Relaxed structures: Pd2AgB

One point defect at a time was put into Pd2AgB: Pd vacancy (site 2 of 2); Ag vacancy; N interstitial. The perfect cell has 28 atoms. Its lattice was held, and the atoms relaxed.

Pd2AgB (R3m), relaxed in r2SCAN (VASP):
{"group": "R3m", "cell": {"a": 3.1, "c": 20.346}, "sites": [["Ag", "3a", 0, 0, 0.556], ["B", "3a", 0, 0, 0.3894], ["Pd", "3a", 0, 0, 0.0003], ["Pd", "3a", 0, 0, 0.7789]]}

Pd2AgB (R3m), relaxed in PBEsol (VASP):
{"group": "R3m", "cell": {"a": 3.028, "c": 20.575}, "sites": [["Ag", "3a", 0, 0, 0.444], ["B", "3a", 0, 0, 0.6105], ["Pd", "3a", 0, 0, 0.0011], ["Pd", "3a", 0, 0, 0.2199]]}

A neutral Pd vacancy (site 2 of 2) in Pd2AgB (R3m), 28-atom cell, relaxed in r2SCAN (VASP):
{"group": "R3", "cell": {"a": 8.202, "c": 20.346}, "sites": [["Ag", "3a", 0, 0, 0.5562], ["Ag", "9b", 0.049, 0.8077, 0.2221], ["Ag", "9b", 0.1467, 0.4314, 0.5548], ["B", "3a", 0, 0, 0.3882], ["B", "9b", 0.0468, 0.8088, 0.0562], ["B", "9b", 0.1428, 0.4281, 0.39], ["Pd", "3a", 0, 0, 0.0003], ["Pd", "9b", 0.0463, 0.8162, 0.6705], ["Pd", "9b", 0.0504, 0.8114, 0.4449], ["Pd", "9b", 0.1404, 0.4261, 0.7786], ["Pd", "9b", 0.1458, 0.4276, 0.9988]]}

A neutral Pd vacancy (site 2 of 2) in Pd2AgB (R3m), 28-atom cell, relaxed in PBEsol (VASP):
{"group": "R3", "cell": {"a": 8.012, "c": 20.575}, "sites": [["Ag", "3a", 0, 0, 0.444], ["Ag", "9b", 0.0477, 0.2359, 0.1119], ["Ag", "9b", 0.142, 0.7144, 0.4444], ["B", "3a", 0, 0, 0.6108], ["B", "9b", 0.0477, 0.2333, 0.2757], ["B", "9b", 0.1437, 0.7156, 0.6108], ["Pd", "3a", 0, 0, 0.0014], ["Pd", "9b", 0.0473, 0.2379, 0.6683], ["Pd", "9b", 0.0489, 0.2415, 0.8874], ["Pd", "9b", 0.1431, 0.7169, 0.2204], ["Pd", "9b", 0.1477, 0.7145, 0.9984]]}

A neutral Ag vacancy in Pd2AgB (R3m), 28-atom cell, relaxed in r2SCAN (VASP):
{"group": "R3", "cell": {"a": 8.202, "c": 20.346}, "sites": [["Ag", "9b", 0.0473, 0.8099, 0.3653], ["Ag", "9b", 0.1418, 0.4329, 0.6989], ["B", "3a", 0, 0, 0.5356], ["B", "9b", 0.0455, 0.8056, 0.1995], ["B", "9b", 0.1441, 0.4275, 0.5307], ["Pd", "3a", 0, 0, 0.1446], ["Pd", "3a", 0, 0, 0.9198], ["Pd", "9b", 0.0492, 0.81, 0.5899], ["Pd", "9b", 0.0502, 0.8092, 0.8083], ["Pd", "9b", 0.1401, 0.4274, 0.9215], ["Pd", "9b", 0.1453, 0.4306, 0.1437]]}

A neutral Ag vacancy in Pd2AgB (R3m), 28-atom cell, relaxed in PBEsol (VASP):
{"group": "R3", "cell": {"a": 8.012, "c": 20.575}, "sites": [["Ag", "9b", 0.0416, 0.2335, 0.825], ["Ag", "9b", 0.1429, 0.7132, 0.1584], ["B", "3a", 0, 0, 0.3214], ["B", "9b", 0.0509, 0.2397, 0.9929], ["B", "9b", 0.1367, 0.7106, 0.3245], ["Pd", "3a", 0, 0, 0.7135], ["Pd", "3a", 0, 0, 0.9361], ["Pd", "9b", 0.0447, 0.2384, 0.6015], ["Pd", "9b", 0.0486, 0.2361, 0.3812], ["Pd", "9b", 0.1437, 0.716, 0.9323], ["Pd", "9b", 0.1448, 0.7174, 0.7172]]}

A neutral N interstitial in Pd2AgB (R3m), 28-atom cell, relaxed in r2SCAN (VASP):
29
Lattice="7.7503 2.6848 0 6.2002 -5.3696 0 -1.5501 4.4746 -6.7822" pbc="T T T"
Pd 6.133 1.736 -6.691
Pd 3.17 1.85 -6.705
Pd 7.82 4.266 -6.667
Pd 9.474 1.916 -6.615
Pd 4.888 4.54 -6.582
Pd 4.486 -0.799 -6.547
B 2.881 3.878 -6.136
B 7.816 0.595 -5.999
B 0.055 3.617 -5.765
B 6.269 3.475 -5.457
B 4.61 0.948 -5.368
B 9.389 3.602 -5.418
B 10.917 0.864 -5.241
Pd 1.648 2.879 -4.625
Pd 6.289 -0.007 -4.5
Pd 7.803 2.471 -4.492
Pd 4.607 2.762 -4.396
Pd 6.474 5.315 -4.4
Pd 9.301 -0.036 -4.324
Pd 3.085 -0.002 -4.173
Ag 1.132 1.342 -2.461
Ag 11.055 0.329 -2.295
Ag 4.762 0.952 -2.194
Ag 6.242 3.343 -2.196
Ag 9.263 -1.919 -2.128
Ag 6.224 -1.529 -2.14
Ag 7.851 0.918 -2.124
Pd 2.23 -0.436 -0.895
N 3.88 0.54 -0.023

A neutral N interstitial in Pd2AgB (R3m), 28-atom cell, relaxed in PBEsol (VASP):
29
Lattice="7.5708 2.6226 0 6.0566 -5.2452 0 -1.5142 4.371 -6.8584" pbc="T T T"
Pd 5.974 1.684 -6.794
Pd 3.068 1.832 -6.813
Pd 7.648 4.164 -6.766
N 2.299 4.938 -6.829
Pd 4.397 -0.779 -6.68
Pd 9.257 1.863 -6.709
Pd 4.799 4.445 -6.71
B 2.833 3.804 -6.12
B 7.612 0.592 -5.972
B 0.073 3.547 -5.832
B 4.455 0.93 -5.473
B 6.118 3.384 -5.546
B 9.188 3.516 -5.48
B 10.672 0.835 -5.344
Pd 1.607 2.801 -4.634
Pd 6.085 0.007 -4.52
Pd 7.619 2.405 -4.542
Pd 4.473 2.711 -4.457
Pd 6.328 5.176 -4.454
Pd 9.088 -0.036 -4.348
Pd 3.022 -0.031 -4.208
Ag 1.119 1.268 -2.489
Ag 10.816 0.349 -2.342
Ag 6.088 -1.505 -2.179
Ag 4.599 0.902 -2.186
Ag 7.7 0.91 -2.15
Ag 6.069 3.246 -2.239
Ag 9.053 -1.871 -2.148
Pd 2.249 -0.406 -0.873
